Relaxed structures: SiSSe

Hydrostatic pressure was applied to SiSSe. The atoms and the lattice relaxed at each pressure.

SiSSe (Cmmm), relaxed in rev-vdW-DF2 (VASP) (doubtful):
{"group": "Cmmm", "cell": {"a": 8.35, "b": 9.988, "c": 3.525}, "sites": [["S", "4g", 0.1953, 0, 0], ["Se", "4j", 0, 0.29, 0.5], ["Si", "4i", 0, 0.1401, 0]]}

SiSSe (Cmmm), relaxed in optPBE-vdW (VASP):
{"group": "Cmmm", "cell": {"a": 8.735, "b": 10.079, "c": 3.56}, "sites": [["S", "4g", 0.1871, 0, 0], ["Se", "4j", 0, 0.2882, 0.5], ["Si", "4i", 0, 0.1395, 0]]}

SiSSe (Cmmm), relaxed in PBEsol+D3 (SIESTA):
{"group": "Cmmm", "cell": {"a": 7.947, "b": 10.051, "c": 3.498}, "sites": [["S", "4g", 0.206, 0, 0], ["Se", "4j", 0, 0.2892, 0.5], ["Si", "4i", 0, 0.1393, 0]]}

SiSSe (Cmmm), at 2 GPa, relaxed in rev-vdW-DF2 (VASP):
{"group": "Cmmm", "cell": {"a": 7.842, "b": 9.799, "c": 3.491}, "sites": [["S", "4g", 0.2072, 0, 0], ["Se", "4j", 0, 0.2953, 0.5], ["Si", "4i", 0, 0.1425, 0]]}

SiSSe (Cmmm), at 2 GPa, relaxed in optPBE-vdW (VASP):
{"group": "Cmmm", "cell": {"a": 8.102, "b": 9.87, "c": 3.523}, "sites": [["S", "4g", 0.201, 0, 0], ["Se", "4j", 0, 0.2937, 0.5], ["Si", "4i", 0, 0.142, 0]]}

SiSSe (Cmmm), at 2 GPa, relaxed in r2SCAN+D3(BJ) (VASP):
{"group": "Cmmm", "cell": {"a": 8.0, "b": 9.704, "c": 3.471}, "sites": [["S", "4g", 0.2016, 0, 0], ["Se", "4j", 0, 0.2937, 0.5], ["Si", "4i", 0, 0.142, 0]]}

SiSSe (Cmmm), at 4 GPa, relaxed in rev-vdW-DF2 (VASP):
{"group": "Cmmm", "cell": {"a": 7.547, "b": 9.713, "c": 3.463}, "sites": [["S", "4g", 0.2148, 0, 0], ["Se", "4j", 0, 0.2975, 0.5], ["Si", "4i", 0, 0.1434, 0]]}

SiSSe (Cmmm), at 4 GPa, relaxed in optPBE-vdW (VASP):
{"group": "Cmmm", "cell": {"a": 7.756, "b": 9.776, "c": 3.493}, "sites": [["S", "4g", 0.2094, 0, 0], ["Se", "4j", 0, 0.296, 0.5], ["Si", "4i", 0, 0.143, 0]]}

SiSSe (Cmmm), at 4 GPa, relaxed in r2SCAN+D3(BJ) (VASP):
{"group": "Cmmm", "cell": {"a": 7.695, "b": 9.615, "c": 3.445}, "sites": [["S", "4g", 0.209, 0, 0], ["Se", "4j", 0, 0.296, 0.5], ["Si", "4i", 0, 0.143, 0]]}

SiSSe (Cmmm), at 8 GPa, relaxed in rev-vdW-DF2 (VASP):
{"group": "Cmmm", "cell": {"a": 7.174, "b": 9.612, "c": 3.416}, "sites": [["S", "4g", 0.2248, 0, 0], ["Se", "4j", 0, 0.2998, 0.5], ["Si", "4i", 0, 0.1442, 0]]}

SiSSe (Cmmm), at 8 GPa, relaxed in optPBE-vdW (VASP):
{"group": "Cmmm", "cell": {"a": 7.324, "b": 9.674, "c": 3.444}, "sites": [["S", "4g", 0.2206, 0, 0], ["Se", "4j", 0, 0.2982, 0.5], ["Si", "4i", 0, 0.1437, 0]]}

SiSSe (Cmmm), at 8 GPa, relaxed in r2SCAN+D3(BJ) (VASP):
{"group": "Cmmm", "cell": {"a": 7.293, "b": 9.525, "c": 3.401}, "sites": [["S", "4g", 0.2195, 0, 0], ["Se", "4j", 0, 0.2978, 0.5], ["Si", "4i", 0, 0.1436, 0]]}

SiSSe (Cmmm), at 8 GPa, relaxed in PBEsol+D3 (SIESTA):
{"group": "Cmmm", "cell": {"a": 7.053, "b": 9.639, "c": 3.393}, "sites": [["S", "4g", 0.2299, 0, 0], ["Se", "4j", 0, 0.3002, 0.5], ["Si", "4i", 0, 0.1435, 0]]}
